Relaxed structures: Co3RuNi4Si4

The Ru and Co atoms of Co3RuNi4Si4 were arranged in different patterns on the sites that they share. All patterns used one cell of 24 atoms with 8 of these sites, and the atoms and the lattice relaxed.

Co3RuNi4Si4 (Cc), relaxed in PBEsol:
{"group": "Cc", "cell": {"a": 7.359, "b": 10.119, "c": 7.893, "beta": 117.72}, "sites": [["Co", "4a", 0.3542, 0.1047, 0.7088], ["Co", "4a", 0.3578, 0.3909, 0.2058], ["Co", "4a", 0.4025, 0.1428, 0.2946], ["Ni", "4a", 0.0339, 0.4619, 0.5662], ["Ni", "4a", 0.0363, 0.0453, 0.0647], ["Ni", "4a", 0.2201, 0.2058, 0.9417], ["Ni", "4a", 0.2254, 0.2907, 0.4369], ["Ru", "4a", 0.399, 0.3576, 0.7966], ["Si", "4a", 0.0594, 0.273, 0.1117], ["Si", "4a", 0.06, 0.2356, 0.6179], ["Si", "4a", 0.1946, 0.487, 0.8926], ["Si", "4a", 0.2019, 0.016, 0.3895]]}

Co3RuNi4Si4 (P-1), relaxed in PBEsol:
{"group": "P-1", "cell": {"a": 6.255, "b": 6.258, "c": 7.878, "alpha": 106.09, "beta": 105.57, "gamma": 107.95}, "sites": [["Co", "2i", 0.0046, 0.541, 0.7925], ["Co", "2i", 0.21, 0.2497, 0.7068], ["Co", "2i", 0.2913, 0.2593, 0.2958], ["Ni", "2i", 0.1686, 0.0119, 0.9368], ["Ni", "2i", 0.2366, 0.5698, 0.5599], ["Ni", "2i", 0.255, 0.9293, 0.4361], ["Ni", "2i", 0.3197, 0.4874, 0.064], ["Ru", "2i", 0.497, 0.9628, 0.2047], ["Si", "2i", 0.0335, 0.8251, 0.6113], ["Si", "2i", 0.0686, 0.7828, 0.1104], ["Si", "2i", 0.4262, 0.6962, 0.8828], ["Si", "2i", 0.4621, 0.6769, 0.3908]]}

Co3RuNi4Si4 (Cm), spin-polarized, relaxed in PBEsol:
{"group": "Cm", "cell": {"a": 10.162, "b": 7.348, "c": 8.63, "beta": 126.04}, "sites": [["Co", "2a", 0.0054, 0, 0.2977], ["Co", "2a", 0.2063, 0, 0.2095], ["Co", "4b", 0.0383, 0.255, 0.7973], ["Co", "4b", 0.2439, 0.2502, 0.7075], ["Ni", "2a", 0.2498, 0, 0.9329], ["Ni", "2a", 0.2643, 0.5, 0.9382], ["Ni", "2a", 0.3218, 0, 0.567], ["Ni", "2a", 0.3261, 0.5, 0.5695], ["Ni", "4b", 0.4258, 0.252, 0.4431], ["Ni", "4b", 0.486, 0.2542, 0.0623], ["Ru", "2a", 0.0011, 0.5, 0.2979], ["Ru", "2a", 0.21, 0.5, 0.2048], ["Si", "2a", 0.0716, 0.5, 0.6215], ["Si", "2a", 0.0727, 0, 0.612], ["Si", "2a", 0.4497, 0, 0.8857], ["Si", "2a", 0.4647, 0.5, 0.8901], ["Si", "4b", 0.1781, 0.2446, 0.3922], ["Si", "4b", 0.2879, 0.2467, 0.1113]]}
